Relaxed structures: Sn2NiF6

Sheets with different numbers of (0001) layers were taken from layered Sn2NiF6, stacked as in the bulk. Indices refer to the conventional cell of the ordered crystal (P-3). Each sheet stands free in vacuum, and its atoms and in-plane lattice relaxed.

Sn2NiF6 (P-3), spin-polarized, relaxed in r2SCAN+rVV10:
{"group": "P-3", "cell": {"a": 5.801, "c": 4.267}, "sites": [["F", "6g", 0.1154, 0.7623, 0.2107], ["Ni", "1a", 0, 0, 0], ["Sn", "2d", "1/3", "2/3", 0.8309]]}

A sheet of Sn2NiF6 (P-3), 1 layer, spin-polarized, relaxed in r2SCAN+rVV10:
9
Lattice="5.8173 0 0 -2.9087 5.038 0 0 0 14.8104" pbc="T T F"
F 4.097 0.605 6.528
F 1.384 1.188 6.528
F 3.245 3.245 6.528
Sn 0 3.359 6.767
Ni 0 0 7.405
Sn 2.909 1.679 8.044
F -0.336 1.793 8.282
F 1.524 3.85 8.282
F -1.188 4.433 8.282

A sheet of Sn2NiF6 (P-3), 1 layer, spin-polarized, relaxed in rVV10:
9
Lattice="5.9067 0 0 -2.9533 5.1153 0 0 0 14.8104" pbc="T T F"
F 4.144 0.538 6.493
F 1.348 1.258 6.493
F 3.369 3.319 6.493
Sn 0 3.41 6.734
Ni 0 0 7.405
Sn 2.953 1.705 8.076
F -0.416 1.796 8.318
F 1.606 3.857 8.318
F -1.19 4.577 8.318

A sheet of Sn2NiF6 (P-3), 2 layers, spin-polarized, relaxed in r2SCAN+rVV10:
18
Lattice="5.8143 0 0 -2.9071 5.0353 0 0 0 19.1363" pbc="T T F"
F 4.11 0.585 6.523
F 1.359 1.183 6.523
F 3.252 3.267 6.523
Sn 0 3.357 6.741
Ni 0 0 7.419
Sn 2.907 1.678 8.064
F -0.335 1.801 8.298
F 1.515 3.845 8.298
F -1.18 4.425 8.298
F 4.087 0.611 10.838
F 1.392 1.19 10.838
F 3.242 3.235 10.838
Sn 0 3.357 11.072
Ni 0 0 11.717
Sn 2.907 1.678 12.395
F -0.345 1.769 12.613
F 1.548 3.852 12.613
F -1.203 4.45 12.613

A sheet of Sn2NiF6 (P-3), 2 layers, spin-polarized, relaxed in rVV10:
18
Lattice="5.8927 0 0 -2.9464 5.1033 0 0 0 19.1363" pbc="T T F"
F 4.152 0.495 6.55
F 1.299 1.26 6.55
F 3.388 3.348 6.55
Sn 0 3.402 6.708
Ni 0 0 7.481
Sn 2.946 1.701 8.213
F -0.425 1.823 8.389
F 1.58 3.824 8.389
F -1.156 4.56 8.389
F 4.102 0.544 10.748
F 1.366 1.279 10.748
F 3.371 3.281 10.748
Sn 0 3.402 10.923
Ni 0 0 11.655
Sn 2.946 1.701 12.428
F -0.442 1.755 12.586
F 1.647 3.843 12.586
F -1.206 4.608 12.586
